Trigonal Pt2Re2SeTe7 from first principles

This crystal was modelled from W2Re2SeTe7 (P3m1; itself made from WTe2 by substitution) by replacing W by Pt.

We optimised the atoms and lattice with plane-wave r2SCAN+rVV10 in our DFT code, keeping the symmetry. For comparison we relaxed it with rVV10 (our DFT code).

Computing times, on virtual CPUs of a shared Intel Xeon (Granite Rapids) server
Method | k-points | One run
r2SCAN+rVV10 (our DFT code) | 10×10×1 | 2.4 min on 2 CPUs
r2SCAN+rVV10 (VASP) | 10×10×1 | not given
rVV10 (our DFT code) | 10×10×1 | 1.8 min on 2 CPUs
LAK (VASP) | 10×10×1 | not given
One run is the wall time to compute the 12-atom cell from scratch, at fixed geometry with those k-points, plus any analysis of its bands, orbitals and charges, which differs between methods.

A machine-learned potential finds that this structure, once disturbed, distorts and gains at least 45 meV per atom. The density of states is a broadened average over interpolated bands, and can be 20% or more from the value at the Fermi level itself.

The crystal is trigonal (P3m1). Its primitive cell in extended XYZ format, in Å:
12
Lattice="3.6891 0 0 -1.8446 3.1949 0 0 0 25.7648" pbc="T T T"
Se 0 0 1.698
Te 1.845 1.065 11.443
Te 0 0 4.799
Te 1.845 1.065 8.129
Te 1.845 1.065 24.225
Te 0 0 14.302
Te 0 0 17.616
Te 1.845 1.065 20.926
Pt 0 0 9.808
Pt 1.845 1.065 15.939
Re 1.845 1.065 3.125
Re 0 0 22.579

Property | Method and value
Formation energy (eV/atom) | r2SCAN+rVV10 gives 0.025, rVV10 gives 0.090
Volume per atom (Å³) | r2SCAN+rVV10 gives 25.31, rVV10 gives 26.49
Density of states within 0.4 eV of E_F (states/eV per atom) | r2SCAN+rVV10 gives 0.56, rVV10 gives 0.65

It has no band gap in r2SCAN+rVV10, and the states at the Fermi level are mainly Re d and Te p.

In r2SCAN+rVV10 it is unstable against its elements.